Relaxed structures: ScInN2

One point defect at a time was put into ScInN2: N vacancy (site 2 of 6); In-on-Sc antisite (site 3 of 3); Sc-on-In antisite (site 1 of 3). The perfect cell has 24 atoms. Its lattice was held, and the atoms relaxed.

ScInN2 (Pmm2), relaxed in r2SCAN (VASP):
{"group": "Pmm2", "cell": {"a": 3.253, "b": 4.607, "c": 9.683}, "sites": [["In", "1a", 0, 0, 0.3328], ["In", "1a", 0, 0, 0.9965], ["In", "1d", 0.5, 0.5, 0.5031], ["N", "1b", 0, 0.5, 0.0011], ["N", "1b", 0, 0.5, 0.3303], ["N", "1b", 0, 0.5, 0.6766], ["N", "1c", 0.5, 0, 0.1648], ["N", "1c", 0.5, 0, 0.5039], ["N", "1c", 0.5, 0, 0.8241], ["Sc", "1a", 0, 0, 0.6675], ["Sc", "1d", 0.5, 0.5, 0.1662], ["Sc", "1d", 0.5, 0.5, 0.8332]]}

A neutral N vacancy (site 2 of 6) in ScInN2 (Pmm2), 24-atom cell, relaxed in r2SCAN (VASP):
23
Lattice="-3.2534 4.6065 0 -3.2534 -4.6065 0 3.2534 0 9.6835" pbc="T T T"
N -3.253 -2.303 0
Sc -1.63 -2.303 1.618
N -4.88 0 1.578
N -1.627 0 1.578
Sc -1.624 2.303 1.618
N -3.253 -2.303 3.125
In -3.253 0.018 3.208
In 0 -0.018 3.208
N -3.253 2.303 3.251
In -1.707 -2.303 4.898
N -1.627 0 4.873
N 1.627 0 4.873
In -1.546 2.303 4.898
Sc 0 -0.115 6.431
Sc -3.253 0.115 6.431
N 0 -2.303 6.57
N -1.627 0 7.95
N 1.627 0 7.95
Sc -1.57 -2.303 8.148
Sc -1.683 2.303 8.148
In 0 0.023 9.642
In 0 4.584 9.642
N 0 2.303 9.68

A neutral N vacancy (site 2 of 6) in ScInN2 (Pmm2), 24-atom cell, relaxed in PBEsol (Quantum ESPRESSO):
23
Lattice="-3.2321 4.5774 0 -3.2321 -4.5774 0 3.2321 0 9.6069" pbc="T T T"
N -3.232 -2.289 0.006
Sc -1.62 -2.289 1.601
N -4.848 0 1.561
N -1.616 0 1.561
Sc -1.613 2.289 1.601
N -3.232 -2.289 3.104
In -3.232 0.018 3.181
In 0 -0.018 3.181
N -3.232 2.289 3.236
N -1.616 0 4.84
N 1.616 0 4.84
In -1.698 -2.289 4.863
In -1.534 2.289 4.863
Sc 0 -0.127 6.38
Sc -3.232 0.127 6.38
N 0 -2.289 6.539
N -1.616 0 7.869
N 1.616 0 7.869
Sc -1.554 -2.289 8.089
Sc -1.678 2.289 8.089
In 0 0.023 9.557
N 0 2.289 9.604
In 0 4.554 9.557

A neutral In-on-Sc antisite (site 3 of 3) in ScInN2 (Pmm2), 24-atom cell, relaxed in r2SCAN (VASP):
24
Lattice="-3.2534 4.6065 0 -3.2534 -4.6065 0 3.2534 0 9.6835" pbc="T T T"
In -1.627 -2.303 1.591
N -4.88 -0.021 1.592
N -1.627 0.021 1.592
Sc -1.627 2.303 1.608
N -3.268 -2.303 3.235
In -3.253 0 3.239
In 0 0 3.239
N -3.239 2.303 3.235
In -1.627 -2.303 4.879
N -1.627 -0.002 4.886
N 1.627 0.002 4.886
In -1.627 2.303 4.896
Sc -3.253 0 6.462
Sc 0 0 6.462
N 0.001 -2.303 6.552
N -0.001 2.303 6.552
N -1.627 0.009 7.977
N 1.627 -0.009 7.977
Sc -1.627 -2.303 8.064
Sc -1.627 2.303 8.065
In -3.253 0 9.633
In 0 0 9.633
N -0.036 -2.303 9.658
N 0.036 2.303 9.658

A neutral In-on-Sc antisite (site 3 of 3) in ScInN2 (Pmm2), 24-atom cell, relaxed in PBEsol (Quantum ESPRESSO):
24
Lattice="-3.2321 4.5774 0 -3.2321 -4.5774 0 3.2321 0 9.6069" pbc="T T T"
In -1.616 -2.289 1.575
N -4.848 -0.022 1.574
N -1.616 0.022 1.574
Sc -1.616 2.289 1.593
N -3.249 -2.289 3.213
In -3.232 0 3.215
In 0 0 3.215
N -3.215 2.289 3.213
In -1.616 -2.289 4.846
N -1.616 -0.002 4.852
N 1.616 0.002 4.852
In -1.616 2.289 4.867
Sc -3.232 0 6.413
Sc 0 0 6.413
N 0.001 -2.289 6.516
N -0.001 2.289 6.516
N -1.616 0.011 7.899
N 1.616 -0.011 7.899
Sc -1.616 -2.289 8
Sc -1.616 2.289 8
In -3.232 0 9.547
In 0 0 9.547
N -0.042 -2.289 9.579
N 0.042 2.289 9.579

A neutral Sc-on-In antisite (site 1 of 3) in ScInN2 (Pmm2), 24-atom cell, relaxed in r2SCAN (VASP):
24
Lattice="-3.2534 4.6065 0 -3.2534 -4.6065 0 3.2534 0 9.6835" pbc="T T T"
N -3.253 -2.375 0.013
Sc 0 0 0.002
N -3.253 2.375 0.013
Sc -1.627 -2.303 1.604
N -4.894 0 1.564
N -1.613 0 1.564
Sc -1.627 2.303 1.604
N -3.253 -2.304 3.195
In -3.253 0 3.204
In 0 0 3.22
N -3.253 2.304 3.195
In -1.627 -2.303 4.872
N -1.628 0 4.877
N 1.628 0 4.877
In -1.627 2.303 4.872
Sc -3.253 0 6.476
Sc 0 0 6.467
N 0 -2.29 6.552
N 0 2.29 6.552
N -1.658 0 8.009
N 1.658 0 8.009
Sc -1.627 -2.303 8.072
Sc -1.627 2.303 8.072
In 0 0 9.635

A neutral Sc-on-In antisite (site 1 of 3) in ScInN2 (Pmm2), 24-atom cell, relaxed in PBEsol (Quantum ESPRESSO):
24
Lattice="-3.2321 4.5774 0 -3.2321 -4.5774 0 3.2321 0 9.6069" pbc="T T T"
N -3.232 -2.372 0.016
Sc 0 0 0.005
N -3.232 2.372 0.016
N -4.863 0 1.542
N -1.602 0 1.542
Sc -1.616 -2.289 1.588
Sc -1.616 2.289 1.588
N -3.232 -2.29 3.167
In -3.232 0 3.174
In 0 0 3.193
N -3.232 2.29 3.167
In -1.616 -2.289 4.839
N -1.619 0 4.841
N 1.619 0 4.841
In -1.616 2.289 4.839
Sc -3.232 0 6.429
Sc 0 0 6.42
N 0 -2.272 6.517
N 0 2.272 6.517
N -1.652 0 7.934
N 1.652 0 7.934
Sc -1.616 -2.289 8.008
Sc -1.616 2.289 8.008
In 0 0 9.548
